Orthorhombic K2Ag3FeO4 from first principles

The starting structure is that of Cs2Li3GaO4 (Ibam), with Ga replaced by Fe, Cs replaced by K, and Li replaced by Ag.

VASP relaxed the atoms and the lattice in PBE+U, with PBE PAW potentials (O, K_sv, Fe_pv, Ag), a 520 eV cutoff, Gaussian smearing of 0.05 eV, U = 5.3 eV on Fe d and 4×4×4 k-points along the computed cell's own vectors. r2SCAN was run once at that geometry, with no U, from the same starting spins. The spins are collinear and spin–orbit coupling is left out, so no moment has an orbital part. An atom's moment is the part within a sphere round it, so the atoms' moments needn't add up to the cell's. In a test, such moments on V to Ni lay typically 0.2 to 0.4 μB from measured ordered moments. In a test, a search of spin orders like the one below ended with antiparallel spins for three in four known antiferromagnets, and with parallel ones for seven in eight ferromagnets.

Computing times, on virtual CPUs of a shared server
Method | k-points | Work | Runs | Total CPU time
PBE+U (VASP) | 4×4×4 | 1 cell of 20 atoms, relaxed | 5 | 2.3 h
r2SCAN (VASP) | 4×4×4 | 1 cell of 20 atoms, fixed geometry | 1 | 74 min
A total includes any relaxation, mostly from another method's geometry, and further runs for band edges, spin states, other properties or references, whose cells and meshes can differ.

A machine-learned potential finds that the relaxed structure, once disturbed, distorts and gains about 151 meV per atom or more. The PBE+U formation energy is against the pure elements, each relaxed by the same method but with no U on Fe. It includes the fitted corrections of Wang et al. (2021) that the Materials Project uses: −0.687 eV for each O and −2.256 eV for each Fe. In a test on known compounds, such values lay typically 0.05 eV per atom from measured enthalpies, and over 0.18 in one case of ten. It doesn't show whether the crystal is stable against other compounds.

Net spin moment of the 20-atom cell: PBE+U gives 0.00 μB, r2SCAN gives 0.00 μB
Formation energy: PBE+U gives −0.910 eV/atom
Volume: PBE+U gives 18.88 Å³ per atom

In PBE+U the state given has antiparallel spins that cancel, and a gap at the computed k-points. Its spins started with sizes of 5 μB on Fe. The crystal was first relaxed from a start with parallel spins, and one other pattern of signs was then tried at that geometry. That lay 4 meV per atom of Fe below the first state, so it was relaxed in its turn and is the one given. The first had parallel spins, with a net moment of 10.00 μB for this cell. So small a difference leaves the true order open. The relaxation kept the symmetry of the atoms and their starting spins. Any distortions of under 0.02 Å were then averaged out.

The crystal is orthorhombic (Ibam). Its 20-atom cell in fractional coordinates:
a, b, c = 8.668, 8.668, 8.668 Å; α, β, γ = 142.08°, 99.55°, 92.59°
O 0.0529 0.964 0.7135
O 0.2495 0.536 0.0889
O 0.7505 0.464 0.9111
O 0.5529 0.8394 0.0889
O 0.9471 0.036 0.2865
O 0.7495 0.6606 0.7135
O 0.4471 0.1606 0.9111
O 0.2505 0.3394 0.2865
K 0.3915 0.2932 0.6847
K 0.6085 0.7068 0.3153
K 0.8915 0.2068 0.0982
K 0.1085 0.7932 0.9018
Fe 0.75 0.75 0
Fe 0.25 0.25 0
Ag 0.4909 0.75 0.7409
Ag 0.9909 0.25 0.7409
Ag 0.0091 0.75 0.2591
Ag 0.25 0.75 0.5
Ag 0.5091 0.25 0.2591
Ag 0.75 0.25 0.5

Spin moments in μB, in the same order of atoms:
PBE+U: −0.14 −0.14 0.14 0.14 0.14 0.14 −0.14 −0.14 0.00 0.00 0.00 0.00 4.12 −4.12 0.01 −0.01 0.01 −0.03 −0.01 0.03
r2SCAN: −0.19 −0.19 0.19 0.19 0.19 0.19 −0.19 −0.19 0.00 0.00 0.00 0.00 3.89 −3.89 0.01 −0.01 0.01 −0.03 −0.01 0.03